Relaxed structures: CsSiTe3

In CsSiTe3, one Te atom in 24 (site 2 of 6) was replaced by I or Bi. All runs used one cell of 40 atoms, in which the atoms and the lattice relaxed.

CsSiTe3 (Cc), relaxed in HSE06:
{"group": "Cc", "cell": {"a": 8.757, "b": 14.107, "c": 13.647, "beta": 100.89}, "sites": [["Cs", "4a", 0.0036, 0.0849, 0.9996], ["Cs", "4a", 0.0863, 0.2484, 0.2767], ["Si", "4a", 0.0918, 0.4269, 0.7199], ["Si", "4a", 0.458, 0.0557, 0.4742], ["Te", "4a", 0.1501, 0.273, 0.8119], ["Te", "4a", 0.2278, 0.3678, 0.9981], ["Te", "4a", 0.2728, 0.1555, 0.5381], ["Te", "4a", 0.3204, 0.4716, 0.2205], ["Te", "4a", 0.3697, 0.0037, 0.2923], ["Te", "4a", 0.4806, 0.1135, 0.0405]]}

I substituting for Te (site 2 of 6) in CsSiTe3 (Cc), 1 in 24, spin-polarized, relaxed in HSE06:
40
Lattice="8.7199 0.0085 0.1491 -0.0098 -14.2059 -0.0876 -2.0421 7.0202 -13.4999" pbc="T T T"
Cs 2.264 1.124 -13.395
I 0.386 4.876 -13.425
Te 4.705 -1.977 -13.331
Si -1.705 -0.898 -13.232
Si 2.553 6.126 -13.156
Te 2.827 -7.555 -10.771
Te 4.886 -3.264 -10.815
Te -1.291 -0.246 -10.797
Cs 0.953 -3.83 -10.563
Cs 5.509 3.62 -10.509
Te 0.488 3.283 -9.925
Te -1.208 -6.98 -9.797
Si 5.247 -1.055 -9.656
Te 3.373 0.533 -9.7
Si 0.736 -8.473 -9.59
Te 3.253 -4.765 -7.271
Te 1.488 -8.592 -7.183
Te 5.793 -1.562 -7.241
Te -0.858 2.161 -7.171
Cs 1.244 -1.205 -6.958
Te -0.849 -5.214 -6.659
Te 3.679 2.048 -6.711
Cs 5.474 -8.218 -6.62
Si 1.501 -6.191 -6.38
Si 5.883 0.815 -6.357
Te 3.952 -10.881 -4.277
Te 7.991 -3.856 -4.073
Te 1.857 -6.862 -3.935
Te 6.138 0.086 -3.913
Cs 0.067 -10.585 -3.812
Cs 4.009 -3.362 -3.718
Te 1.846 -0.12 -3.403
Si 3.936 1.064 -3.061
Si -0.343 -6.038 -2.979
Te 6.462 -7.561 -2.847
Te 4.355 -12.739 -0.652
Te 2.136 -9.293 -0.605
Te 0.201 -5.508 -0.569
Te 6.389 -2.235 -0.577
Cs 0.003 -13.183 -0.148

I substituting for Te (site 2 of 6) in CsSiTe3 (Cc), 1 in 24, spin-polarized, relaxed in PBEsol:
40
Lattice="8.2196 0.0201 0.0211 -0.0307 -13.8793 0.0459 -1.7209 6.9801 -13.1077" pbc="T T T"
Cs 2.35 1.391 -13.036
I 0.513 5.006 -13.048
Si -1.387 -0.738 -12.778
Si 2.734 6.216 -12.771
Te 4.799 -3.261 -10.609
Te 3.015 -7.071 -10.262
Te -0.992 -0.107 -10.312
Cs 1.005 -3.543 -10.194
Cs 5.165 3.523 -10.152
Te 0.653 3.321 -9.943
Te -1.056 -6.648 -9.396
Si 5.073 -1.089 -9.384
Te 3.12 0.437 -9.448
Si 0.913 -8.163 -9.264
Te 3.342 -4.739 -7.147
Te -0.652 2.115 -7.132
Te 5.533 -1.62 -6.956
Te 1.477 -8.497 -6.831
Cs 1.234 -1.308 -6.704
Te 3.406 1.969 -6.64
Cs 5.351 -8.183 -6.48
Te -0.792 -5.059 -6.549
Si 5.651 0.816 -6.227
Si 1.536 -6.053 -6.15
Te 3.702 -10.494 -4.07
Te 7.592 -3.596 -4.026
Te 5.951 0.114 -3.755
Te 1.88 -6.736 -3.686
Cs -0.092 -10.338 -3.597
Cs 3.766 -3.259 -3.608
Te 1.657 -0.075 -3.262
Si 3.749 1.148 -2.969
Te 5.948 -7.263 -2.803
Si -0.301 -5.776 -2.8
Te 6.2 -2.116 -0.689
Te 2.163 -9.012 -0.643
Te 4.142 -12.26 -0.437
Te 0.164 -5.262 -0.364
Cs -0.007 -12.671 -0.038
Te 6.255 -8.784 -0.011

I substituting for Te (site 2 of 6) in CsSiTe3 (Cc), 1 in 24, spin-polarized, relaxed in r2SCAN:
40
Lattice="8.5195 0.0065 0.1229 -0.0074 -14.2325 -0.0057 -1.957 7.1112 -13.4604" pbc="T T T"
I 0.378 5.037 -13.398
Te 4.609 -1.901 -13.341
Cs 2.248 1.311 -13.328
Si -1.6 -0.808 -13.155
Si 2.579 6.266 -13.108
Te 4.842 -3.287 -10.82
Te -1.196 -0.182 -10.694
Te 2.864 -7.42 -10.637
Cs 0.934 -3.731 -10.47
Cs 5.307 3.63 -10.405
Te 0.537 3.377 -10.008
Te -1.191 -6.921 -9.713
Te 3.233 0.458 -9.674
Si 5.153 -1.09 -9.615
Si 0.767 -8.416 -9.509
Te 3.301 -4.829 -7.23
Te 5.667 -1.595 -7.186
Te -0.749 2.132 -7.187
Te 1.443 -8.618 -7.081
Cs 1.226 -1.312 -6.895
Te 3.574 2.037 -6.742
Cs 5.418 -8.298 -6.577
Te -0.827 -5.183 -6.632
Si 5.79 0.812 -6.354
Si 1.513 -6.198 -6.311
Te 3.862 -10.855 -4.201
Te 7.834 -3.796 -4.032
Te 6.054 0.116 -3.888
Te 1.859 -6.867 -3.848
Cs -0.032 -10.587 -3.697
Cs 3.886 -3.345 -3.645
Te 1.749 -0.065 -3.388
Si 3.844 1.119 -3.049
Si -0.335 -5.984 -2.907
Te 6.229 -7.481 -2.818
Te 2.178 -9.261 -0.585
Te 6.321 -2.202 -0.572
Te 4.284 -12.701 -0.55
Te 0.185 -5.478 -0.477
Cs -0.005 -13.089 -0.078

Bi substituting for Te (site 2 of 6) in CsSiTe3 (Cc), 1 in 24, spin-polarized, relaxed in HSE06:
40
Lattice="8.7535 -0.0081 -0.0092 0.0144 -14.1613 -0.0433 -1.8115 7.0417 -13.3785" pbc="T T T"
Cs 6.827 -5.834 -13.417
Te 4.96 -1.917 -13.366
Cs 2.536 1.09 -13.378
Si -1.497 -0.818 -13.045
Si 2.812 6.342 -12.986
Te 5.155 -3.232 -10.859
Te 0.799 3.751 -10.764
Te 3.227 -7.137 -10.604
Te -1.187 -0.068 -10.614
Cs 1.243 -3.579 -10.397
Cs 5.631 3.538 -10.423
Si 1.116 -8.209 -9.676
Te -0.897 -6.775 -9.712
Te 3.443 0.384 -9.651
Si 5.438 -1.054 -9.638
Te 1.611 -8.704 -7.247
Te 3.394 -4.888 -7.238
Te 5.946 -1.623 -7.233
Te 7.738 2.166 -7.222
Cs 5.644 -8.31 -6.745
Te -0.69 -5.257 -6.732
Cs 1.24 -1.194 -6.707
Te 3.658 1.845 -6.68
Si 1.619 -6.314 -6.386
Si 5.958 0.768 -6.343
Te 3.875 -10.972 -4.23
Te -0.507 -3.901 -4.241
Te 1.915 -7.027 -3.939
Te 6.25 0.025 -3.905
Cs -0.02 -10.624 -3.787
Cs 4.358 -3.583 -3.797
Te 6.536 -7.509 -2.987
Si -0.225 -6.058 -2.983
Te 2.126 -0.399 -2.947
Si 4.136 1.036 -2.927
Te 4.684 -12.489 -0.59
Te 0.272 -5.472 -0.575
Te 2.087 -9.284 -0.525
Te 6.322 -2.204 -0.542
Bi 2.322 -1.988 -0.067

Bi substituting for Te (site 2 of 6) in CsSiTe3 (Cc), 1 in 24, spin-polarized, relaxed in PBEsol (doubtful):
40
Lattice="8.0937 -0.0074 -0.0644 0.0127 -13.9786 -0.0217 -1.5883 6.9703 -13.0491" pbc="T T T"
Cs 2.516 1.281 -13.077
Si -1.241 -0.771 -12.718
Si 2.689 6.301 -12.681
Te 4.832 -3.27 -10.631
Te 0.801 3.653 -10.561
Te 3.148 -6.969 -10.278
Te -0.896 -0.013 -10.274
Cs 1.057 -3.523 -10.115
Cs 5.117 3.499 -10.125
Si 1.06 -8.133 -9.416
Te -0.983 -6.709 -9.441
Si 5.085 -1.094 -9.411
Te 3.063 0.34 -9.434
Te 3.393 -4.882 -7.181
Te -0.677 2.076 -7.159
Te 1.493 -8.676 -6.983
Te 5.527 -1.688 -6.995
Cs 5.345 -8.376 -6.595
Te -0.712 -5.19 -6.641
Cs 1.291 -1.371 -6.574
Te 3.326 1.822 -6.621
Si 1.591 -6.242 -6.235
Si 5.62 0.748 -6.226
Te 3.616 -10.729 -4.129
Te -0.428 -3.752 -4.117
Te 1.927 -6.982 -3.78
Te 5.948 -0.001 -3.771
Cs 3.916 -3.531 -3.686
Cs -0.15 -10.478 -3.638
Te 5.877 -7.353 -2.941
Si -0.192 -5.913 -2.873
Te 1.802 -0.341 -2.949
Si 3.832 1.085 -2.87
Te 2.143 -9.085 -0.643
Te 6.111 -2.056 -0.592
Te 4.293 -12.237 -0.496
Te 0.225 -5.305 -0.454
Bi 2.005 -2.014 -0.228
Te 6.153 -8.834 -0.113
Cs 0.047 -12.535 -0.043

Bi substituting for Te (site 2 of 6) in CsSiTe3 (Cc), 1 in 24, spin-polarized, relaxed in r2SCAN:
40
Lattice="8.5468 -0.0077 -0.0147 0.0135 -14.2034 -0.0282 -1.7599 7.0767 -13.3475" pbc="T T T"
Cs 2.516 1.197 -13.352
Si -1.422 -0.792 -13.013
Si 2.777 6.379 -12.961
Te 5.047 -3.264 -10.84
Te 0.785 3.751 -10.751
Te -1.111 -0.054 -10.564
Te 3.195 -7.147 -10.549
Cs 1.154 -3.572 -10.328
Cs 5.423 3.551 -10.347
Te -0.948 -6.817 -9.692
Si 1.082 -8.246 -9.637
Si 5.307 -1.082 -9.612
Te 3.29 0.344 -9.639
Te 1.55 -8.751 -7.198
Te 3.411 -4.94 -7.23
Te 5.795 -1.651 -7.195
Te -0.894 2.143 -7.213
Cs 5.545 -8.412 -6.729
Te -0.697 -5.263 -6.744
Cs 1.249 -1.287 -6.695
Te 3.551 1.854 -6.7
Si 1.613 -6.338 -6.366
Si 5.854 0.763 -6.335
Te 3.793 -10.969 -4.205
Te -0.485 -3.874 -4.216
Te 1.914 -7.05 -3.904
Te 6.152 0.03 -3.879
Cs -0.09 -10.654 -3.722
Cs 4.193 -3.589 -3.745
Te 6.306 -7.48 -2.989
Si -0.225 -6.04 -2.961
Te 2.006 -0.362 -2.966
Si 4.03 1.07 -2.92
Te 4.552 -12.504 -0.552
Te 6.271 -2.171 -0.551
Te 2.132 -9.266 -0.539
Te 0.251 -5.456 -0.541
Cs 8.494 -12.826 -0.064
Bi 2.211 -1.973 -0.09
Te 6.586 -8.979 -0.029
